Relaxed structures: W2Mo

In W2Mo, every Mo atom was replaced by Nb or Ta. Each began in the structure of W2Mo, and the atoms and the lattice relaxed within its symmetry.

W2Mo (P-3m1), relaxed in PBE (VASP):
{"group": "P-3m1", "cell": {"a": 4.482, "c": 2.742}, "sites": [["Mo", "1b", 0, 0, 0.5], ["W", "2d", "1/3", "2/3", 0.832]]}

W2Nb (P-3m1), held on the lattice of W2Mo, relaxed in PBEsol (our DFT code):
{"group": "P-3m1", "cell": {"a": 4.451, "c": 2.724}, "sites": [["Nb", "1b", 0, 0, 0.5], ["W", "2d", "1/3", "2/3", 0.8353]]}
